Relaxed structures: SnZrBr6

In SnZrBr6, every Br atom was replaced by Cl or I. Each began in the structure of SnZrBr6, and the atoms and the lattice relaxed within its symmetry.

SnZrBr6 (R-3), relaxed in AM05 (VASP):
{"group": "R-3", "cell": {"a": 6.987, "c": 18.903}, "sites": [["Br", "18f", 0.0074, 0.3122, 0.9209], ["Sn", "3b", 0, 0, 0.5], ["Zr", "3a", 0, 0, 0]]}

SnZrBr6 (R-3), relaxed in HSEsol (our DFT code):
{"group": "R-3", "cell": {"a": 6.83, "c": 18.779}, "sites": [["Br", "18f", 0.009, 0.3634, 0.5876], ["Sn", "3b", 0, 0, 0.5], ["Zr", "3a", 0, 0, 0]]}

SnZrCl6 (R-3), relaxed in PBEsol (GPAW):
{"group": "R-3", "cell": {"a": 6.459, "c": 17.885}, "sites": [["Cl", "18f", 0.0106, 0.6452, 0.588], ["Sn", "3b", 0, 0, 0.5], ["Zr", "3a", 0, 0, 0]]}

SnZrCl6 (R-3), relaxed in AM05 (VASP):
{"group": "R-3", "cell": {"a": 6.684, "c": 18.051}, "sites": [["Cl", "18f", 0.0007, 0.3029, 0.0783], ["Sn", "3b", 0, 0, 0.5], ["Zr", "3a", 0, 0, 0]]}

SnZrCl6 (R-3), relaxed in HSEsol (our DFT code):
{"group": "R-3", "cell": {"a": 6.5, "c": 17.982}, "sites": [["Cl", "18f", 0.0154, 0.3659, 0.5884], ["Sn", "3b", 0, 0, 0.5], ["Zr", "3a", 0, 0, 0]]}

SnZrI6 (R-3), relaxed in HSE06 (our DFT code):
{"group": "R-3", "cell": {"a": 7.519, "c": 20.4}, "sites": [["I", "18f", 0.0116, 0.6928, 0.9204], ["Sn", "3b", 0, 0, 0.5], ["Zr", "3a", 0, 0, 0]]}

SnZrI6 (R-3), relaxed in AM05 (VASP):
{"group": "R-3", "cell": {"a": 7.492, "c": 20.173}, "sites": [["I", "18f", 0.0101, 0.3182, 0.9199], ["Sn", "3b", 0, 0, 0.5], ["Zr", "3a", 0, 0, 0]]}

SnZrI6 (R-3), relaxed in HSEsol (our DFT code):
{"group": "R-3", "cell": {"a": 7.34, "c": 20.051}, "sites": [["I", "18f", 0.0048, 0.6459, 0.5866], ["Sn", "3b", 0, 0, 0.5], ["Zr", "3a", 0, 0, 0]]}

SnZrCl6 (R-3), held on the lattice of SnZrBr6, relaxed in HSE06 (our DFT code):
{"group": "R-3", "cell": {"a": 7.001, "c": 19.076}, "sites": [["Cl", "18f", 0.0255, 0.4013, 0.742], ["Sn", "3b", 0, 0, 0.5], ["Zr", "3a", 0, 0, 0]]}

SnZrCl6 (R-3), held on the lattice of SnZrBr6, relaxed in PBEsol (GPAW):
{"group": "R-3", "cell": {"a": 6.812, "c": 18.706}, "sites": [["Cl", "18f", 0.0253, 0.6414, 0.743], ["Sn", "3b", 0, 0, 0.5], ["Zr", "3a", 0, 0, 0]]}

SnZrCl6 (R-3), held on the lattice of SnZrBr6, relaxed in r2SCAN (our DFT code):
{"group": "R-3", "cell": {"a": 6.907, "c": 19.035}, "sites": [["Cl", "18f", 0.0254, 0.388, 0.7424], ["Sn", "3b", 0, 0, 0.5], ["Zr", "3a", 0, 0, 0]]}

SnZrCl6 (R-3), held on the lattice of SnZrBr6, relaxed in AM05 (VASP):
{"group": "R-3", "cell": {"a": 6.994, "c": 18.893}, "sites": [["Cl", "18f", 0.0236, 0.6183, 0.7425], ["Sn", "3b", 0, 0, 0.5], ["Zr", "3a", 0, 0, 0]]}

SnZrCl6 (R-3), held on the lattice of SnZrBr6, relaxed in HSEsol (our DFT code):
{"group": "R-3", "cell": {"a": 6.829, "c": 18.78}, "sites": [["Cl", "18f", 0.0255, 0.638, 0.7426], ["Sn", "3b", 0, 0, 0.5], ["Zr", "3a", 0, 0, 0]]}
